Relaxed structures: V2AlC

In V2AlC, every V atom was replaced by Ti, Nb or Ta. Each began in the structure of V2AlC, and the atoms and the lattice relaxed within its symmetry.

V2AlC (R3m), relaxed in SCAN (VASP):
{"group": "R3m", "cell": {"a": 2.879, "c": 19.698}, "sites": [["Al", "3a", 0, 0, 0.5573], ["C", "3a", 0, 0, 0.3897], ["V", "3a", 0, 0, 0.7803], ["V", "3a", 0, 0, 0.9995]]}

Ti2AlC (R3m), relaxed in SCAN (VASP):
{"group": "R3m", "cell": {"a": 3.051, "c": 20.588}, "sites": [["Al", "3a", 0, 0, 0.4429], ["C", "3a", 0, 0, 0.6105], ["Ti", "3a", 0, 0, 0.2209], ["Ti", "3a", 0, 0, 0.9988]]}

Nb2AlC (R3m), relaxed in r2SCAN (our DFT code):
{"group": "R3m", "cell": {"a": 3.095, "c": 21.045}, "sites": [["Al", "3a", 0, 0, 0.4426], ["C", "3a", 0, 0, 0.6103], ["Nb", "3a", 0, 0, 0.0031], ["Nb", "3a", 0, 0, 0.2171]]}

Nb2AlC (R3m), relaxed in PBEsol (our DFT code):
{"group": "R3m", "cell": {"a": 3.084, "c": 20.874}, "sites": [["Al", "3a", 0, 0, 0.4427], ["C", "3a", 0, 0, 0.6102], ["Nb", "3a", 0, 0, 0.0026], ["Nb", "3a", 0, 0, 0.2175]]}

Nb2AlC (R3m), relaxed in SCAN (VASP):
{"group": "R3m", "cell": {"a": 3.089, "c": 20.959}, "sites": [["Al", "3a", 0, 0, 0.5574], ["C", "3a", 0, 0, 0.3897], ["Nb", "3a", 0, 0, 0.7829], ["Nb", "3a", 0, 0, 0.9969]]}

Ta2AlC (R3m), relaxed in SCAN (VASP):
{"group": "R3m", "cell": {"a": 3.054, "c": 20.91}, "sites": [["Al", "3a", 0, 0, 0.4425], ["C", "3a", 0, 0, 0.6104], ["Ta", "3a", 0, 0, 0.0036], ["Ta", "3a", 0, 0, 0.2166]]}

Ta2AlC (R3m), held on the lattice of V2AlC, relaxed in r2SCAN (our DFT code):
{"group": "R3m", "cell": {"a": 2.882, "c": 19.741}, "sites": [["Al", "3a", 0, 0, 0.5573], ["C", "3a", 0, 0, 0.3897], ["Ta", "3a", 0, 0, 0.7867], ["Ta", "3a", 0, 0, 0.9932]]}

Ta2AlC (R3m), held on the lattice of V2AlC, relaxed in PBEsol (our DFT code):
{"group": "R3m", "cell": {"a": 2.875, "c": 19.601}, "sites": [["Al", "3a", 0, 0, 0.4428], ["C", "3a", 0, 0, 0.6102], ["Ta", "3a", 0, 0, 0.0067], ["Ta", "3a", 0, 0, 0.2134]]}

Ta2AlC (R3m), held on the lattice of V2AlC, relaxed in SCAN (VASP):
{"group": "R3m", "cell": {"a": 2.879, "c": 19.698}, "sites": [["Al", "3a", 0, 0, 0.4427], ["C", "3a", 0, 0, 0.6103], ["Ta", "3a", 0, 0, 0.0068], ["Ta", "3a", 0, 0, 0.2133]]}
